Relaxed structures: ScAlN2

Biaxial strain was applied to ScAlN2 in the (10-10) plane. Positive strain is tensile. Indices refer to the conventional cell of the ordered crystal (R-3m). On the cubic axes of the simpler crystal in which Al and Sc aren't told apart, (10-10) is of the type {211}. The atoms and the rest of the lattice relaxed, so that the only stress is the imposed one.

ScAlN2 (R-3m), +1.2% biaxial strain in the (10-10) plane, relaxed in PBE:
{"group": "C2/m", "cell": {"a": 5.246, "b": 3.084, "c": 10.21, "beta": 100.27}, "sites": [["Al", "4i", 0.1297, 0.5, 0.882], ["N", "2a", 0, 0, 0], ["N", "2d", 0, 0.5, 0.5], ["N", "4i", 0.24, 0.5, 0.2321], ["Sc", "4i", 0.1199, 0, 0.3661]]}

ScAlN2 (R-3m), +2.4% biaxial strain in the (10-10) plane, relaxed in PBE:
{"group": "C2/m", "cell": {"a": 5.216, "b": 3.12, "c": 10.341, "beta": 100.59}, "sites": [["Al", "4i", 0.1321, 0.5, 0.8819], ["N", "2a", 0, 0, 0], ["N", "2d", 0, 0.5, 0.5], ["N", "4i", 0.2359, 0.5, 0.2323], ["Sc", "4i", 0.1176, 0, 0.3663]]}

ScAlN2 (R-3m), +3.6% biaxial strain in the (10-10) plane, relaxed in PBE:
{"group": "C2/m", "cell": {"a": 5.189, "b": 3.157, "c": 10.475, "beta": 100.99}, "sites": [["Al", "4i", 0.1345, 0.5, 0.8818], ["N", "2a", 0, 0, 0], ["N", "2d", 0, 0.5, 0.5], ["N", "4i", 0.2316, 0.5, 0.2326], ["Sc", "4i", 0.1151, 0, 0.3665]]}

ScAlN2 (R-3m), +3.6% biaxial strain in the (10-10) plane, other dimensions held, relaxed in PBE:
{"group": "C2/m", "cell": {"a": 5.278, "b": 3.157, "c": 10.434, "beta": 99.71}, "sites": [["Al", "4i", 0.1311, 0.5, 0.8817], ["N", "2a", 0, 0, 0], ["N", "2d", 0, 0.5, 0.5], ["N", "4i", 0.2373, 0.5, 0.2328], ["Sc", "4i", 0.1188, 0, 0.3665]]}
